Computed properties of YSc3AlN5 (Imm2)

This crystal was derived from YSc4N5 (Immm; itself made from ScN by substitution) by replacing 25% of the Sc by Al in an ordered pattern.

Structure relaxed by PBEsol in the program VASP. Also run on that structure: mBJ (VASP). Relaxed separately: the machine-learned potential PET-MAD-S 1.6.

Computing times, on virtual CPUs of a shared server
Method | k-points | One run
PBEsol (VASP) | 8×8×8 | 5 min on 2 CPUs
mBJ (VASP) | 8×8×8 | 24 min on 4 CPUs
PET-MAD-S 1.6 | n/a | under 1 s on 1 CPU
One run is the wall time to compute the 10-atom cell from scratch, at fixed geometry with those k-points, plus any analysis of its bands, orbitals and charges, which differs between methods.

data_YSc3AlN5
_symmetry_space_group_name_H-M 'Imm2'
_symmetry_Int_Tables_number 44
_cell_length_a 3.159
_cell_length_b 4.545
_cell_length_c 15.829
_cell_angle_alpha 90
_cell_angle_beta 90
_cell_angle_gamma 90
loop_
_atom_site_label
_atom_site_fract_x
_atom_site_fract_y
_atom_site_fract_z
N1 0.5 0 0.1076
N2 0 0.5 0.0064
N3 0 0.5 0.3925
N4 0.5 0 0.301
N5 0 0.5 0.192
Al1 0 0 0.6035
Sc1 0 0 0.3982
Sc2 0 0 0.7959
Sc3 0 0 0.2002
Y1 0 0 0.0029

Y has 6 N at 2.27 to 2.36 Å; Sc has 6 N at 2.16 to 2.33 Å; Al has 6 N at 2.11 to 2.27 Å.

Property | PBEsol | mBJ | PET-MAD-S 1.6
Band gap (eV) | 0.15 | 1.22 | n/a
Formation energy (eV/atom) | −1.770 | n/a | −1.891
Volume per atom (Å³) | 11.37 | n/a | 11.48

At 0 K, PET-MAD-S 1.6 finds it unstable, with imaginary vibration at the zone centre (down to 214i cm⁻¹).